Relaxed structures: InAlP2

In InAlP2, every In atom was replaced by Ga or Sb. Each began in the structure of InAlP2, and the atoms and the lattice relaxed within its symmetry.

GaAlP2 (Cm), held on the lattice of InAlP2, relaxed in PBEsol (VASP):
{"group": "Cm", "cell": {"a": 14.852, "b": 4.001, "c": 6.924, "beta": 117.72}, "sites": [["Al", "2a", 0.2501, 0.5, 0.4175], ["Al", "2a", 0.4998, 0.5, 0.3329], ["Ga", "2a", 0.0003, 0.5, 0.8335], ["Ga", "2a", 0.25, 0, 0.9162], ["P", "2a", 0.1873, 0, 0.5204], ["P", "2a", 0.1876, 0.5, 0.0211], ["P", "2a", 0.4374, 0, 0.104], ["P", "2a", 0.4375, 0.5, 0.6044]]}
